Computed properties of CoPt4Cu3 (P3m1)

This crystal was modelled from CoAg4Cu3 (P3m1; itself made from Ag by substitution) by replacing Ag by Pt.

We optimised the atoms and lattice with plane-wave PBEsol in VASP, keeping the symmetry. For comparison we relaxed it with the machine-learned potential PET-OMat-S.

Computing times, on virtual CPUs of a shared Intel Xeon server
Method | k-points | One run
PBEsol (VASP) | 15×15×2 | not given
PET-OMat-S | n/a | under 1 s on 1 CPU
PBEsol+DMFT (w2dynamics) | 16×16×2 | 4.6 min on 16 CPUs
One run is the wall time to compute the 8-atom cell from scratch, at fixed geometry with those k-points, plus any analysis of its bands, orbitals and charges, which differs between methods. DMFT's k-points and times are for primitive cells, which can have fewer atoms, and one run covers its bands and all the iterations of its loop.

The density of states is a broadened average over interpolated bands, and can be 20% or more from the value at the Fermi level itself. The spins were started parallel, and another order may lie lower.

Property | PBEsol | PET-OMat-S
Formation energy (eV/atom) | −0.070 | −0.093
Spin moment per atom (μB) | 0.31 | n/a
Volume per atom (Å³) | 13.36 | 13.87
Bulk modulus (GPa) | n/a | 193
Density of states at E_F (states/eV per atom) | 0.68 | n/a

It has no band gap in PBEsol, and the states at the Fermi level are mainly Pt d and Co d. Dynamical mean-field theory (PBEsol+DMFT in w2dynamics; U = 7.3 eV and J = 0.88 eV on Co d) describes the paramagnet at 600 K. Such results depend on U and J. The paramagnet is a metal whose quasiparticles are damped, so its mass enhancement is rough. It has a mass enhancement of 2.8 and unscreened d moments of up to 1.6 μB.

At 0 K, PET-OMat-S finds no imaginary vibration at the zone centre.

{"space_group": "P3m1 (No. 156)", "abc_angstrom": [2.683, 2.683, 17.149], "angles": [90, 90, 120], "sites": [["Co", "1a", 0, 0, 0.756], ["Cu", "1a", 0, 0, 0.0049], ["Cu", "1b", 0.3333, 0.6667, 0.1186], ["Cu", "1c", 0.6667, 0.3333, 0.3693], ["Pt", "1a", 0, 0, 0.244], ["Pt", "1a", 0, 0, 0.4933], ["Pt", "1b", 0.3333, 0.6667, 0.6353], ["Pt", "1c", 0.6667, 0.3333, 0.8786]]}